Relaxed structures from a DFT study of Pd on Si's site in Si3N4 (P63/m)

They can include metastable forms and reference structures, such as a clean host or a free molecule. Learned potentials proposed many of the starting structures, and made any amorphous part.

A periodic cell (N48PdSi35, charge -2), relaxed in r2SCAN:
84
Lattice="3.8028 -6.5866 5.8122 -7.6055 0 5.8122 -3.8028 -6.5866 -5.8122" pbc="T T T"
N -2.796 -8.734 -2.188
N -2.34 -4.533 -2.162
Si -3.996 -4.036 -2.19
N -6.4 -6.478 -2.105
N -1.2 -10.989 -0.937
N -1.506 -6.732 -0.762
Si -3.55 -9.31 -0.732
N -5.149 -8.57 -0.715
N -9.041 -6.779 -0.727
Si -6.239 -5.461 -0.719
Si -1.569 -5.02 -0.724
N -4.798 -4.486 -0.688
N -1.382 -1.972 -0.747
N 0.088 -8.448 0.497
N -7.6 -8.766 0.695
N -2.721 -8.79 0.732
Si -6.001 -8.111 0.729
Si -8.986 -7.711 0.728
Si -1.368 -7.66 0.688
N -2.392 -4.575 0.742
Si -4.004 -3.938 0.728
N -3.812 -2.222 0.712
Si -2.225 -1.532 0.708
N -6.2 -6.393 0.751
Pd -0.372 -10.275 1.064
Si -2.488 -12.146 2.213
Si -5.411 -11.649 2.191
N -3.806 -11 2.168
Si -3.574 -9.29 2.171
N -5.154 -8.558 2.176
N -9.002 -6.774 2.183
N -1.454 -6.773 2.183
Si -6.21 -5.44 2.193
Si 1.42 -5.406 2.195
Si -9.169 -5.031 2.176
Si -1.572 -5.05 2.191
N -7.553 -4.383 2.223
N -4.794 -4.446 2.179
N 0.017 -4.376 2.194
Si -7.379 -2.673 2.18
Si 0.21 -2.655 2.181
N -1.388 -1.97 2.178
N -0.967 -11.552 2.456
N -6.23 -11.174 3.635
Si -7.848 -10.488 3.648
N -7.6 -8.762 3.583
N -2.755 -8.807 3.612
N -0.031 -8.849 3.6
Si -6.007 -8.109 3.64
Si 1.563 -8.145 3.591
Si -1.376 -7.764 3.611
Si -8.985 -7.724 3.626
N -6.183 -6.377 3.649
N 1.316 -6.436 3.589
N -2.424 -4.61 3.636
Si -4.008 -3.922 3.618
N -6.575 -2.166 3.635
N -3.813 -2.223 3.612
Si -5.169 -1.142 3.639
Si -2.223 -1.559 3.654
Si 1.358 -5.45 5.049
Si -5.417 -11.617 5.117
N -3.784 -10.982 5.07
Si -3.564 -9.28 5.074
N -5.096 -8.504 5.058
N -1.444 -6.815 5.071
Si -6.194 -5.403 5.087
Si -1.611 -5.085 5.09
N -7.575 -4.371 5.111
N -4.805 -4.384 5.063
N -0.045 -4.416 5.094
Si -7.39 -2.652 5.084
N -2.763 -8.785 6.535
Si -5.936 -8.023 6.501
Si -1.376 -7.752 6.532
N 1.307 -6.425 6.51
N -6.075 -6.296 6.538
N -2.441 -4.627 6.538
Si -4.011 -3.897 6.525
N -6.59 -2.151 6.541
N -6.09 -11.119 6.569
N -5.14 -8.524 7.972
N -1.425 -6.795 7.983
N -4.805 -4.376 7.957

A periodic cell (N48PdSi35, charge -2, atomic moments summing to 1.7 μB), relaxed in r2SCAN:
84
Lattice="3.8028 -6.5866 5.8122 -7.6055 0 5.8122 -3.8028 -6.5866 -5.8122" pbc="T T T"
N -2.801 -8.739 -2.177
N -2.381 -4.585 -2.167
N -6.302 -6.46 -2.128
Si -4.003 -3.953 -2.107
N -1.217 -11.039 -1.091
Si -3.577 -9.297 -0.724
N -5.172 -8.582 -0.721
N -9.004 -6.81 -0.745
N -1.458 -6.767 -0.734
Si -6.192 -5.451 -0.721
Si -1.576 -5.051 -0.721
N -1.372 -1.964 -0.736
N -4.767 -4.474 -0.627
Pd -0.399 -10.61 0.728
N -7.6 -8.781 0.698
N -2.783 -8.768 0.728
N 0.018 -8.572 0.737
Si -6.004 -8.119 0.731
Si -8.979 -7.724 0.727
Si -1.387 -7.707 0.732
N -6.193 -6.4 0.745
N -2.379 -4.581 0.749
N -3.793 -2.206 0.742
Si -2.207 -1.51 0.721
Si -3.98 -3.927 0.768
Si -2.475 -12.059 2.235
Si -5.421 -11.669 2.169
N -3.846 -11.001 2.153
Si -3.584 -9.294 2.178
N -5.174 -8.572 2.183
N -8.992 -6.805 2.199
N -1.473 -6.773 2.202
Si -6.203 -5.449 2.19
Si 1.415 -5.427 2.172
Si -9.162 -5.066 2.18
Si -1.566 -5.059 2.196
N -7.553 -4.398 2.227
N -4.792 -4.446 2.194
N 0.024 -4.384 2.192
Si -7.387 -2.687 2.181
Si 0.22 -2.666 2.184
N -1.373 -1.973 2.178
N -1.177 -11.104 2.545
N -6.22 -11.209 3.62
Si -7.815 -10.506 3.57
N -7.598 -8.783 3.608
N -2.796 -8.758 3.628
Si -6.009 -8.122 3.645
Si 1.568 -8.143 3.605
Si -1.381 -7.762 3.624
Si -8.982 -7.748 3.647
N -6.18 -6.393 3.642
N 1.304 -6.446 3.571
N -2.418 -4.609 3.639
Si -4.004 -3.928 3.624
N -6.577 -2.181 3.633
N -3.805 -2.228 3.61
Si -2.217 -1.556 3.644
Si -5.17 -1.168 3.628
N -0.015 -8.816 3.675
N -3.749 -10.986 5.041
Si 1.329 -5.466 5.021
Si -5.359 -11.656 5.081
Si -3.585 -9.275 5.079
N -5.153 -8.554 5.085
N -1.428 -6.812 5.085
Si -6.206 -5.428 5.083
Si -1.611 -5.089 5.089
N -7.585 -4.385 5.103
N -4.817 -4.4 5.051
N -0.046 -4.414 5.091
Si -7.39 -2.665 5.085
N -6.033 -11.224 6.537
N -2.772 -8.786 6.538
Si -6.011 -8.09 6.536
Si -1.378 -7.762 6.534
N 1.383 -6.38 6.532
N -6.117 -6.346 6.524
N -2.45 -4.641 6.524
Si -4.012 -3.908 6.493
N -6.586 -2.159 6.539
N -4.803 -4.4 7.906
N -5.151 -8.554 7.988
N -1.421 -6.81 7.982

A periodic cell (N48PdSi35), relaxed in r2SCAN:
84
Lattice="3.8028 -6.5866 5.8122 -7.6055 0 5.8122 -3.8028 -6.5866 -5.8122" pbc="T T T"
N -2.761 -8.782 -2.182
N -2.395 -4.551 -2.169
Si -4.032 -4.006 -2.172
N -6.31 -6.449 -2.124
N -1.031 -11.257 -0.846
N -1.494 -6.739 -0.757
Si -3.555 -9.311 -0.74
N -5.123 -8.556 -0.702
N -9.044 -6.769 -0.719
Si -6.25 -5.462 -0.711
Si -1.585 -5.01 -0.731
N -4.821 -4.478 -0.7
N -1.388 -1.978 -0.742
N 0.116 -8.422 0.633
N -2.611 -8.887 0.727
N -7.597 -8.767 0.733
Si -5.997 -8.11 0.736
Si -8.988 -7.718 0.727
Si -1.391 -7.605 0.708
N -6.211 -6.395 0.749
N -2.413 -4.586 0.735
Si -4.024 -3.94 0.732
N -3.817 -2.23 0.711
Si -2.227 -1.561 0.723
Pd -0.447 -10.209 0.769
Si -2.49 -12.133 2.203
Si -5.407 -11.66 2.175
N -3.809 -11.01 2.163
Si -3.562 -9.315 2.189
N -5.126 -8.546 2.173
N -9.035 -6.766 2.176
N -1.473 -6.763 2.194
Si -6.234 -5.438 2.189
Si 1.395 -5.406 2.192
Si -9.217 -5.02 2.175
Si -1.59 -5.03 2.192
N -7.598 -4.388 2.195
N -4.819 -4.433 2.187
N 0.006 -4.38 2.184
Si -7.37 -2.679 2.185
Si 0.219 -2.666 2.175
N -1.374 -1.977 2.186
N -1.016 -11.352 2.324
N -6.205 -11.162 3.618
Si -7.808 -10.522 3.644
N -2.748 -8.818 3.621
N -0.029 -8.847 3.561
Si -5.992 -8.102 3.635
Si 1.57 -8.15 3.601
Si -1.38 -7.762 3.622
Si -8.987 -7.723 3.62
N -6.208 -6.378 3.644
N 1.303 -6.435 3.589
N -2.424 -4.592 3.641
Si -4.014 -3.905 3.627
N -6.568 -2.179 3.638
N -3.802 -2.2 3.635
Si -5.177 -1.14 3.642
N -7.6 -8.78 3.661
Si -2.204 -1.553 3.655
Si -5.42 -11.614 5.093
N -3.801 -10.984 5.085
Si -3.558 -9.282 5.082
N -5.096 -8.497 5.061
N -1.427 -6.812 5.074
Si 1.322 -5.531 5.075
Si -6.202 -5.391 5.076
Si -1.608 -5.081 5.087
N -7.592 -4.373 5.095
N -4.812 -4.376 5.074
N -0.01 -4.421 5.091
Si -7.392 -2.655 5.083
N -6.156 -11.035 6.54
N -2.766 -8.785 6.538
Si -5.848 -7.982 6.514
Si -1.375 -7.754 6.536
N 1.296 -6.452 6.537
N -6.073 -6.284 6.534
N -2.439 -4.622 6.535
Si -4.015 -3.9 6.539
N -6.584 -2.165 6.538
N -5.127 -8.511 7.984
N -1.424 -6.799 7.987
N -4.815 -4.388 7.997

A periodic cell (N48PdSi35, atomic moments summing to 1.6 μB), relaxed in r2SCAN:
84
Lattice="3.8028 -6.5866 5.8122 -7.6055 0 5.8122 -3.8028 -6.5866 -5.8122" pbc="T T T"
N -2.773 -8.768 -2.183
N -2.382 -4.557 -2.155
N -6.309 -6.444 -2.123
Si -4.008 -3.986 -2.12
N -1.102 -11.102 -0.934
N -1.487 -6.747 -0.751
Si -3.56 -9.309 -0.739
N -5.131 -8.555 -0.706
N -9.038 -6.776 -0.726
Si -6.242 -5.455 -0.705
Si -1.577 -5.021 -0.716
N -4.818 -4.46 -0.669
N -1.381 -1.972 -0.742
N 0.076 -8.489 0.587
N -2.654 -8.876 0.733
N -7.596 -8.769 0.715
Si -5.999 -8.108 0.732
Si -8.985 -7.722 0.725
Si -1.406 -7.639 0.705
N -2.408 -4.585 0.743
N -3.805 -2.212 0.715
Si -2.214 -1.535 0.72
Pd -0.389 -10.317 0.842
N -6.209 -6.392 0.75
Si -4.011 -3.926 0.751
Si -2.494 -12.114 2.214
Si -5.41 -11.66 2.172
N -3.815 -11.002 2.169
Si -3.571 -9.303 2.189
N -5.135 -8.546 2.172
N -9.026 -6.775 2.18
N -1.46 -6.774 2.187
Si -6.222 -5.437 2.19
Si 1.398 -5.411 2.182
Si -9.191 -5.041 2.199
Si -1.583 -5.04 2.193
N -7.588 -4.388 2.2
N -4.815 -4.427 2.193
N 0.01 -4.381 2.186
Si -7.374 -2.677 2.183
Si 0.217 -2.664 2.176
N -1.373 -1.968 2.183
N -1.025 -11.316 2.416
N -6.217 -11.171 3.615
Si -7.814 -10.496 3.596
N -7.596 -8.767 3.619
N -2.754 -8.81 3.625
N -0.02 -8.837 3.574
Si -5.995 -8.1 3.629
Si 1.576 -8.139 3.605
Si -1.38 -7.761 3.621
Si -8.988 -7.729 3.623
N -6.199 -6.378 3.642
N 1.324 -6.427 3.589
N -2.424 -4.603 3.639
Si -4.01 -3.911 3.628
N -6.573 -2.175 3.634
N -3.801 -2.206 3.632
Si -5.174 -1.147 3.637
Si -2.205 -1.551 3.653
Si -5.414 -11.629 5.081
N -3.802 -10.982 5.087
Si -3.565 -9.277 5.083
N -5.115 -8.515 5.063
N -1.424 -6.812 5.074
Si 1.336 -5.484 5.054
Si -6.205 -5.401 5.075
Si -1.608 -5.084 5.086
N -7.588 -4.375 5.1
N -4.812 -4.39 5.068
N -0.024 -4.418 5.09
Si -7.389 -2.656 5.084
N -2.767 -8.781 6.539
Si -5.893 -8.021 6.516
Si -1.376 -7.752 6.535
N 1.354 -6.41 6.53
N -6.121 -6.319 6.528
N -2.438 -4.623 6.531
Si -4.011 -3.899 6.518
N -6.585 -2.161 6.538
N -6.152 -11.114 6.558
N -5.143 -8.533 7.981
N -1.415 -6.797 7.985
N -4.814 -4.392 7.954

A periodic cell (N48PdSi35, charge +2), relaxed in r2SCAN:
84
Lattice="3.8028 -6.5866 5.8122 -7.6055 0 5.8122 -3.8028 -6.5866 -5.8122" pbc="T T T"
N -2.763 -8.791 -2.182
N -6.224 -6.399 -2.171
N -2.399 -4.584 -2.162
Si -3.989 -3.941 -2.136
N -1.034 -11.262 -0.928
Si -3.579 -9.295 -0.749
N -5.134 -8.541 -0.715
N -9.026 -6.782 -0.725
N -1.443 -6.773 -0.73
Si -6.225 -5.443 -0.72
Si -1.576 -5.031 -0.716
N -4.819 -4.436 -0.709
N -1.373 -1.97 -0.739
Pd -0.373 -10.321 0.653
N -2.65 -8.892 0.719
N -7.597 -8.776 0.738
Si -6.002 -8.109 0.725
Si -8.985 -7.735 0.725
Si -1.449 -7.621 0.748
N -6.204 -6.388 0.727
N -2.421 -4.594 0.73
Si -4.016 -3.919 0.737
N -3.803 -2.211 0.716
Si -2.21 -1.547 0.722
N 0.054 -8.531 0.863
Si -2.492 -12.085 2.169
Si -5.403 -11.666 2.15
N -3.811 -10.994 2.159
Si -3.58 -9.296 2.192
N -5.144 -8.548 2.17
N -9.025 -6.79 2.184
N -1.491 -6.755 2.209
Si -6.221 -5.444 2.175
Si 1.371 -5.41 2.165
Si -9.187 -5.061 2.211
Si -1.604 -5.021 2.193
N -7.598 -4.395 2.183
N -4.826 -4.415 2.182
N -0.004 -4.383 2.175
Si -7.357 -2.683 2.187
Si 0.221 -2.669 2.167
N -1.363 -1.968 2.178
N -1.015 -11.181 2.295
N -6.203 -11.186 3.598
Si -7.795 -10.545 3.557
N -2.766 -8.796 3.627
N -0.014 -8.803 3.597
Si -5.999 -8.109 3.632
Si 1.594 -8.137 3.617
Si -8.99 -7.747 3.634
Si -1.392 -7.746 3.64
N -6.213 -6.392 3.626
N 1.317 -6.422 3.583
N -2.43 -4.581 3.638
Si -4.018 -3.898 3.625
N -6.562 -2.185 3.636
N -3.791 -2.184 3.638
Si -2.19 -1.537 3.636
Si -5.178 -1.149 3.632
N -7.604 -8.813 3.698
Si -5.388 -11.651 5.043
N -3.8 -10.982 5.071
Si -3.57 -9.271 5.083
N -5.145 -8.539 5.079
N -1.413 -6.797 5.084
Si 1.278 -5.517 5.055
Si -6.216 -5.411 5.056
Si -1.621 -5.072 5.081
N -7.593 -4.38 5.085
N -4.822 -4.401 5.063
N -0.024 -4.407 5.085
Si -7.383 -2.662 5.083
N -6.153 -11.105 6.532
N -2.769 -8.78 6.535
Si -5.862 -8.024 6.545
Si -1.372 -7.75 6.537
N 1.347 -6.418 6.525
N -6.16 -6.342 6.519
N -2.439 -4.617 6.527
Si -4.017 -3.907 6.507
N -6.578 -2.171 6.534
N -4.824 -4.418 7.944
N -5.123 -8.533 7.997
N -1.405 -6.797 7.985

A periodic cell (N48PdSi35, charge -4), relaxed in r2SCAN:
84
Lattice="3.8028 -6.5866 5.8122 -7.6055 0 5.8122 -3.8028 -6.5866 -5.8122" pbc="T T T"
N -2.888 -8.532 -2.252
N -2.373 -4.586 -2.174
N -6.255 -6.452 -2.134
N -1.799 -10.461 -1.197
Si -3.349 -9.436 -0.772
N -5.125 -8.63 -0.727
N -8.979 -6.799 -0.748
N -1.41 -6.76 -0.723
Si -6.185 -5.451 -0.73
Si -1.573 -5.057 -0.722
N -4.76 -4.467 -0.69
N -1.376 -1.974 -0.716
Pd -0.395 -10.979 0.186
N -7.577 -8.774 0.706
N -2.793 -8.708 0.744
Si -5.951 -8.138 0.703
Si -1.333 -7.752 0.74
Si -8.947 -7.711 0.725
N -6.16 -6.398 0.742
Si -3.985 -3.944 0.736
N -3.817 -2.231 0.727
Si -2.241 -1.522 0.731
N 0.034 -8.64 0.757
N -2.384 -4.599 0.751
Si -2.427 -12.041 2.221
Si -5.404 -11.656 2.175
N -3.821 -10.995 2.168
Si -3.569 -9.285 2.157
N -5.162 -8.564 2.192
N -8.934 -6.775 2.178
N -1.425 -6.769 2.211
Si -6.197 -5.446 2.194
Si 1.444 -5.384 2.235
Si -9.152 -5.05 2.166
Si -1.558 -5.058 2.209
N -7.54 -4.387 2.24
N -4.793 -4.432 2.186
N 0.029 -4.35 2.223
Si -7.387 -2.677 2.191
Si 0.205 -2.614 2.172
N -1.412 -2.007 2.163
N -1.1 -11.091 2.356
N -6.193 -11.175 3.608
Si -0.205 -10.542 3.601
N -2.786 -8.767 3.626
N -7.588 -8.728 3.608
Si -6.001 -8.107 3.647
Si 1.585 -8.109 3.63
Si -1.378 -7.768 3.623
Si -8.979 -7.709 3.631
N 1.416 -6.394 3.649
N -2.454 -4.644 3.641
Si -4.012 -3.914 3.637
N -6.569 -2.171 3.642
N -3.794 -2.216 3.615
Si -5.156 -1.156 3.63
N 0.004 -8.801 3.67
N -6.146 -6.368 3.661
Si -2.176 -1.564 3.67
Si -7.851 -10.453 3.781
N -3.737 -10.983 5.048
Si -5.373 -11.637 5.085
Si -3.585 -9.273 5.079
N -5.14 -8.524 5.096
N -1.477 -6.842 5.088
Si -6.196 -5.417 5.12
Si 1.357 -5.398 5.112
Si -1.669 -5.12 5.109
N -7.583 -4.373 5.118
N -4.819 -4.369 5.091
Si -7.387 -2.654 5.093
N -0.141 -4.483 5.169
N -6.007 -11.198 6.546
N -2.775 -8.792 6.547
Si -1.381 -7.767 6.539
N -2.489 -4.678 6.55
N -6.574 -2.135 6.53
Si -6.039 -8.094 6.556
N 1.28 -6.429 6.576
N -6.095 -6.318 6.573
Si -4.014 -3.9 6.57
N -5.138 -8.528 8.011
N -1.425 -6.811 7.984
N -4.774 -4.38 8.009

A periodic cell (N48PdSi35, charge -3, atomic moments summing to 0.8 μB), relaxed in r2SCAN:
84
Lattice="3.8028 -6.5866 5.8122 -7.6055 0 5.8122 -3.8028 -6.5866 -5.8122" pbc="T T T"
N -2.86 -8.594 -2.237
N -2.372 -4.582 -2.168
N -6.246 -6.448 -2.15
N -1.749 -10.581 -1.087
Si -3.382 -9.433 -0.765
N -5.124 -8.623 -0.731
N -8.983 -6.792 -0.739
N -1.422 -6.762 -0.721
Si -6.168 -5.452 -0.736
Si -1.576 -5.054 -0.716
N -4.753 -4.456 -0.68
N -1.366 -1.97 -0.728
Pd -0.247 -10.761 0.308
N -7.582 -8.774 0.71
N -2.796 -8.727 0.741
N 0.029 -8.658 0.707
Si -5.957 -8.138 0.7
Si -1.359 -7.75 0.73
Si -8.949 -7.711 0.729
N -6.155 -6.398 0.736
Si -3.978 -3.925 0.742
N -3.799 -2.205 0.725
Si -2.217 -1.505 0.718
N -2.385 -4.596 0.753
Si -2.427 -12.024 2.218
Si -5.428 -11.666 2.18
N -3.842 -11.002 2.156
Si -3.58 -9.29 2.161
N -5.175 -8.577 2.188
N -8.951 -6.775 2.184
N -1.409 -6.781 2.197
Si -6.18 -5.449 2.189
Si 1.428 -5.398 2.214
Si -1.569 -5.066 2.205
Si -9.121 -5.047 2.198
N -4.796 -4.414 2.182
N 0.019 -4.363 2.222
Si -7.374 -2.68 2.192
Si 0.21 -2.63 2.172
N -1.398 -1.989 2.157
N -7.517 -4.389 2.262
N -1.122 -11.054 2.377
N -6.233 -11.213 3.631
Si -0.204 -10.539 3.618
N -2.79 -8.759 3.619
N -7.603 -8.735 3.614
Si -6.007 -8.114 3.642
Si 1.587 -8.128 3.621
Si -1.378 -7.773 3.617
Si -8.987 -7.71 3.633
N 1.39 -6.412 3.632
N -2.482 -4.664 3.629
Si -4.026 -3.908 3.639
N -6.564 -2.165 3.644
N -3.789 -2.213 3.622
Si -5.152 -1.152 3.635
N 0.004 -8.802 3.66
N -6.144 -6.378 3.653
Si -2.174 -1.56 3.663
Si -7.863 -10.45 3.788
N -3.717 -10.983 5.024
Si -5.341 -11.63 5.088
Si -3.576 -9.273 5.073
N -5.141 -8.541 5.086
N -1.463 -6.841 5.085
Si -6.204 -5.426 5.109
Si 1.215 -5.427 5.058
Si -1.724 -5.129 5.103
N -0.199 -4.469 5.133
N -7.584 -4.379 5.122
N -4.832 -4.372 5.094
Si -7.379 -2.661 5.091
N -2.773 -8.791 6.543
Si -6.016 -8.107 6.542
Si -1.383 -7.768 6.54
N 1.381 -6.378 6.524
N -6.572 -2.14 6.533
N -5.919 -11.144 6.566
N -6.12 -6.342 6.563
N -2.517 -4.692 6.556
Si -4.035 -3.895 6.576
N -5.135 -8.536 8.002
N -1.411 -6.812 7.983
N -4.803 -4.373 8.02

A periodic cell (N48PdSi35, charge -1, atomic moments summing to 0.8 μB), relaxed in r2SCAN:
84
Lattice="3.8028 -6.5866 5.8122 -7.6055 0 5.8122 -3.8028 -6.5866 -5.8122" pbc="T T T"
N -2.773 -8.766 -2.185
N -2.372 -4.533 -2.162
N -6.358 -6.468 -2.105
Si -4.023 -4.031 -2.149
N -1.097 -11.097 -0.892
N -1.534 -6.727 -0.768
Si -3.547 -9.313 -0.733
N -5.129 -8.563 -0.704
N -9.047 -6.773 -0.723
Si -6.254 -5.467 -0.705
Si -1.583 -5.01 -0.726
N -4.817 -4.485 -0.673
N -1.388 -1.976 -0.748
N 0.1 -8.409 0.471
N -2.646 -8.86 0.737
N -7.597 -8.768 0.708
Si -5.997 -8.113 0.735
Si -8.987 -7.717 0.726
Si -1.372 -7.627 0.684
N -2.402 -4.575 0.744
Si -4.014 -3.938 0.743
N -3.811 -2.224 0.708
Si -2.222 -1.543 0.716
N -6.211 -6.397 0.759
Pd -0.426 -10.23 0.921
Si -2.484 -12.138 2.222
Si -5.407 -11.656 2.184
N -3.808 -11.009 2.17
Si -3.564 -9.308 2.183
N -5.132 -8.549 2.175
N -9.025 -6.769 2.177
N -1.46 -6.77 2.182
Si -6.227 -5.438 2.197
Si 1.411 -5.409 2.194
Si -9.201 -5.027 2.18
Si -1.578 -5.042 2.192
N -7.583 -4.386 2.208
N -4.809 -4.439 2.191
N 0.014 -4.381 2.19
Si -7.38 -2.676 2.18
Si 0.216 -2.664 2.178
N -1.379 -1.974 2.184
N -0.999 -11.432 2.413
N -6.216 -11.164 3.625
Si -7.822 -10.491 3.637
N -0.031 -8.86 3.55
N -7.598 -8.763 3.596
N -2.745 -8.82 3.619
Si -5.997 -8.104 3.638
Si 1.568 -8.147 3.588
Si -1.378 -7.766 3.608
Si -8.988 -7.72 3.621
N 1.32 -6.433 3.595
N -2.421 -4.603 3.641
Si -4.01 -3.917 3.628
N -6.575 -2.172 3.635
N -3.807 -2.215 3.625
Si -5.173 -1.143 3.64
N -6.199 -6.377 3.651
Si -2.211 -1.559 3.658
Si -5.429 -11.614 5.109
N -3.8 -10.985 5.088
Si -3.558 -9.284 5.078
N -5.087 -8.501 5.055
N -1.428 -6.818 5.068
Si 1.36 -5.483 5.067
Si -6.201 -5.398 5.086
Si -1.601 -5.087 5.088
N -7.587 -4.373 5.105
N -4.809 -4.384 5.072
N -0.019 -4.421 5.093
Si -7.393 -2.655 5.082
N -2.761 -8.788 6.538
Si -5.905 -8.008 6.492
Si -1.376 -7.754 6.532
N 1.32 -6.431 6.53
N -6.077 -6.293 6.54
N -2.435 -4.626 6.535
Si -4.011 -3.901 6.532
N -6.588 -2.16 6.538
N -6.149 -11.087 6.564
N -5.14 -8.522 7.967
N -1.423 -6.799 7.984
N -4.809 -4.382 7.976

A periodic cell (N48PdSi35, charge -1, atomic moments summing to 2.5 μB), relaxed in r2SCAN:
84
Lattice="3.8028 -6.5866 5.8122 -7.6055 0 5.8122 -3.8028 -6.5866 -5.8122" pbc="T T T"
N -2.787 -8.756 -2.175
N -2.38 -4.567 -2.173
N -6.292 -6.439 -2.137
Si -4.006 -3.963 -2.13
N -1.11 -11.144 -0.983
Si -3.584 -9.283 -0.727
N -5.169 -8.568 -0.72
N -9.001 -6.806 -0.741
N -1.469 -6.75 -0.744
Si -6.21 -5.452 -0.718
Si -1.576 -5.028 -0.726
N -4.787 -4.466 -0.664
N -1.379 -1.96 -0.74
Pd -0.335 -10.405 0.729
N -7.599 -8.778 0.714
N -2.765 -8.77 0.727
N 0.033 -8.475 0.735
Si -6.007 -8.112 0.732
Si -8.979 -7.726 0.727
Si -1.428 -7.647 0.731
N -6.195 -6.394 0.743
N -2.392 -4.575 0.739
Si -3.995 -3.923 0.749
N -3.802 -2.207 0.726
Si -2.214 -1.519 0.72
Si -2.476 -12.071 2.214
Si -5.406 -11.66 2.169
N -3.825 -10.989 2.154
Si -3.588 -9.282 2.181
N -5.172 -8.562 2.184
N -8.992 -6.803 2.198
N -1.486 -6.755 2.207
Si -6.206 -5.443 2.188
Si 1.4 -5.413 2.176
Si -9.162 -5.068 2.186
Si -1.579 -5.036 2.195
N -7.562 -4.392 2.216
N -4.797 -4.436 2.188
N 0.015 -4.375 2.186
Si -7.382 -2.681 2.183
Si 0.217 -2.659 2.18
N -1.374 -1.965 2.179
N -1.09 -11.182 2.432
N -6.203 -11.192 3.621
Si -7.804 -10.522 3.59
N -7.602 -8.792 3.648
N -2.783 -8.772 3.627
N -0.023 -8.819 3.632
Si -6.01 -8.114 3.644
Si 1.566 -8.136 3.605
Si -1.385 -7.752 3.626
Si -8.983 -7.745 3.645
N -6.188 -6.386 3.643
N 1.299 -6.431 3.577
N -2.417 -4.589 3.642
Si -4.004 -3.912 3.623
N -6.576 -2.172 3.633
N -3.803 -2.211 3.61
Si -2.216 -1.544 3.643
Si -5.171 -1.158 3.627
Si 1.325 -5.481 5.041
Si -5.36 -11.66 5.077
N -3.761 -10.981 5.054
Si -3.579 -9.273 5.081
N -5.147 -8.54 5.085
N -1.425 -6.803 5.083
Si -6.203 -5.406 5.076
Si -1.606 -5.076 5.088
N -7.585 -4.373 5.099
N -4.813 -4.386 5.058
N -0.028 -4.403 5.091
Si -7.392 -2.654 5.083
N -6.062 -11.228 6.537
N -2.772 -8.779 6.538
Si -5.952 -8.033 6.535
Si -1.378 -7.752 6.535
N 1.359 -6.394 6.532
N -6.101 -6.313 6.524
N -2.442 -4.628 6.53
Si -4.012 -3.904 6.511
N -6.587 -2.154 6.539
N -4.81 -4.395 7.943
N -5.149 -8.541 7.986
N -1.416 -6.799 7.982

A periodic cell (N48PdSi35, charge +1, atomic moments summing to 0.8 μB), relaxed in r2SCAN:
84
Lattice="3.8028 -6.5866 5.8122 -7.6055 0 5.8122 -3.8028 -6.5866 -5.8122" pbc="T T T"
N -2.761 -8.785 -2.181
N -2.397 -4.562 -2.162
N -6.277 -6.431 -2.136
Si -4.014 -3.977 -2.134
N -1.034 -11.205 -0.866
N -1.484 -6.748 -0.751
Si -3.565 -9.306 -0.744
N -5.126 -8.55 -0.704
N -9.038 -6.774 -0.723
Si -6.241 -5.455 -0.707
Si -1.582 -5.015 -0.72
N -4.823 -4.458 -0.689
N -1.383 -1.977 -0.739
N 0.083 -8.479 0.638
N -2.626 -8.897 0.728
N -7.596 -8.769 0.733
Si -5.999 -8.107 0.733
Si -8.986 -7.725 0.725
Si -1.424 -7.614 0.712
N -6.212 -6.391 0.745
N -2.416 -4.59 0.739
Si -4.02 -3.929 0.744
N -3.809 -2.219 0.712
Si -2.218 -1.554 0.725
Pd -0.407 -10.277 0.767
Si -2.506 -12.116 2.2
Si -5.41 -11.664 2.164
N -3.816 -11.002 2.164
Si -3.572 -9.306 2.193
N -5.131 -8.543 2.172
N -9.037 -6.772 2.177
N -1.463 -6.767 2.192
Si -6.228 -5.437 2.187
Si 1.387 -5.408 2.186
Si -9.202 -5.039 2.198
Si -1.591 -5.03 2.194
N -7.601 -4.389 2.19
N -4.823 -4.423 2.191
N 0.004 -4.382 2.185
Si -7.368 -2.678 2.185
Si 0.22 -2.667 2.173
N -1.37 -1.974 2.185
N -1.025 -11.292 2.348
N -6.207 -11.17 3.612
Si -7.795 -10.509 3.604
N -2.751 -8.812 3.624
N -0.02 -8.831 3.559
Si -5.992 -8.096 3.63
Si 1.582 -8.141 3.61
Si -1.382 -7.758 3.625
Si -8.991 -7.729 3.621
N -6.211 -6.378 3.64
N 1.331 -6.421 3.599
N -2.427 -4.596 3.64
Si -4.017 -3.905 3.631
N -6.571 -2.177 3.636
N -3.798 -2.198 3.64
Si -5.177 -1.147 3.638
N -7.598 -8.777 3.659
Si -2.199 -1.551 3.651
Si -5.405 -11.632 5.07
N -3.802 -10.983 5.085
Si -3.56 -9.277 5.083
N -5.112 -8.513 5.063
N -1.416 -6.809 5.075
Si 1.31 -5.514 5.077
Si -6.211 -5.397 5.071
Si -1.614 -5.082 5.084
N -7.594 -4.375 5.094
N -4.818 -4.387 5.076
N -0.016 -4.417 5.092
Si -7.388 -2.657 5.084
N -6.16 -11.069 6.54
N -2.768 -8.779 6.538
Si -5.854 -8.003 6.518
Si -1.373 -7.752 6.536
N 1.331 -6.431 6.538
N -6.122 -6.314 6.531
N -2.441 -4.622 6.531
Si -4.015 -3.899 6.528
N -6.581 -2.167 6.537
N -5.137 -8.525 7.985
N -1.412 -6.798 7.987
N -4.818 -4.399 7.981
